Relaxed structures: Cu3PS4

One point defect at a time was put into Cu3PS4: P vacancy; S-on-P antisite; Cu vacancy. The perfect cell has 32 atoms. Its lattice was held, and the atoms relaxed.

A neutral P vacancy in Cu3PS4 (P-43m), 32-atom cell, relaxed in r2SCAN:
{"group": "I-43m", "cell": {"a": 10.319}, "sites": [["Cu", "24g", 0.0103, 0.2478, 0.7522], ["P", "6b", 0, 0, 0.5], ["S", "8c", 0.1201, 0.1201, 0.8799], ["S", "24g", 0.1176, 0.1176, 0.3808]]}

A neutral P vacancy in Cu3PS4 (P-43m), 32-atom cell, relaxed in PBEsol:
{"group": "I-43m", "cell": {"a": 10.241}, "sites": [["Cu", "24g", 0.0107, 0.2471, 0.7529], ["P", "6b", 0, 0, 0.5], ["S", "8c", 0.1165, 0.1165, 0.8835], ["S", "24g", 0.1192, 0.1192, 0.3785]]}

A neutral S-on-P antisite in Cu3PS4 (P-43m), 32-atom cell, relaxed in r2SCAN:
{"group": "I-43m", "cell": {"a": 10.319}, "sites": [["Cu", "24g", 0.0014, 0.251, 0.749], ["P", "6b", 0, 0, 0.5], ["S", "2a", 0, 0, 0], ["S", "8c", 0.1305, 0.1305, 0.8695], ["S", "24g", 0.1175, 0.1175, 0.3823]]}

A neutral S-on-P antisite in Cu3PS4 (P-43m), 32-atom cell, relaxed in PBEsol:
{"group": "I-43m", "cell": {"a": 10.241}, "sites": [["Cu", "24g", 0.0005, 0.251, 0.749], ["P", "6b", 0, 0, 0.5], ["S", "2a", 0, 0, 0], ["S", "8c", 0.1304, 0.1304, 0.8696], ["S", "24g", 0.1192, 0.1192, 0.3807]]}

A neutral Cu vacancy in Cu3PS4 (P-43m), 32-atom cell, relaxed in r2SCAN:
{"group": "I-42m", "cell": {"a": 10.319, "c": 10.319}, "sites": [["Cu", "2a", 0, 0, 0], ["Cu", "4c", 0, 0.5, 0], ["Cu", "16j", 0.0026, 0.2479, 0.7456], ["P", "8i", 0.2499, 0.2499, 0.0035], ["S", "8i", 0.1306, 0.1306, 0.1201], ["S", "8i", 0.1314, 0.1314, 0.6075], ["S", "16j", 0.1315, 0.3656, 0.8822]]}

A neutral Cu vacancy in Cu3PS4 (P-43m), 32-atom cell, relaxed in PBEsol:
{"group": "I-42m", "cell": {"a": 10.241, "c": 10.241}, "sites": [["Cu", "2a", 0, 0, 0], ["Cu", "4c", 0, 0.5, 0], ["Cu", "16j", 0.0035, 0.2473, 0.745], ["P", "8i", 0.2496, 0.2496, 0.0034], ["S", "8i", 0.1291, 0.1291, 0.6066], ["S", "8i", 0.1291, 0.1291, 0.1221], ["S", "16j", 0.1302, 0.367, 0.8804]]}
